Crystal record: EuZnCl4 (Pnna)

The starting structure is that of BaZnCl4 (Pnna), with Ba replaced by Eu.

Method
VASP relaxed the atoms and the lattice in PBE+U, with PBE PAW potentials (Cl, Zn, Eu), a 520 eV cutoff, Gaussian smearing of 0.05 eV, U = 6 eV on Eu f and 3×3×3 k-points along the computed cell's own vectors. The spins are collinear and spin–orbit coupling is left out, so no moment has an orbital part. An atom's moment is the part within a sphere round it, so the atoms' moments needn't add up to the cell's. In a test, a search of spin orders like the one below ended with antiparallel spins for three in four known antiferromagnets, and with parallel ones for seven in eight ferromagnets.

Computing times, on virtual CPUs of a shared Intel Xeon server
Method | k-points | Work | Runs | Total CPU time
PBE+U (VASP) | 3×3×3 | 1 cell of 24 atoms, relaxed | 4 | 6.7 h
A total includes any relaxation, mostly from another method's geometry, and further runs for band edges, spin states, other properties or references, whose cells and meshes can differ.

The PBE+U formation energy is against the pure elements, each relaxed by the same method. It includes the fitted corrections of Wang et al. (2021) that the Materials Project uses: −0.614 eV for each Cl. In a test on known compounds, such values lay typically 0.05 eV per atom from measured enthalpies, and over 0.18 in one case of ten. It doesn't show whether the crystal is stable against other compounds.

Structure
The crystal is orthorhombic, Pnna (No. 52), with a = 7.155 Å, b = 9.595 Å, c = 9.412 Å. These and the sites are of the conventional cell, and the computed one has 24 atoms.

Element | Site | Position | Spin moment in PBE+U (μB)
Cl | 8e | 0.0148, 0.0339, 0.6972 | −0.01
Cl | 8e | 0.1607, 0.1948, 0.0461 | −0.01
Zn | 4c | 1/4, 0, 0.1676 | 0.00
Eu | 4d | 0.3197, 1/4, 3/4 | 6.74

Results
Net spin moment of the 24-atom cell: PBE+U gives 28.00 μB
Formation energy: PBE+U gives −2.224 eV/atom
Volume: PBE+U gives 26.92 Å³ per atom

In PBE+U the state given has parallel spins, and a gap at the computed k-points. Its spins started with sizes of 7 μB on Eu. The crystal was first relaxed from a start with parallel spins, and two other patterns of signs were then tried at that geometry. The first state is the one given. The nearest other had antiparallel spins that cancel, and lay within 1 meV per atom of Eu of it, above or below. So small a difference leaves the true order open. The relaxation kept the symmetry of the atoms and their starting spins. Any distortions of under 0.02 Å were then averaged out.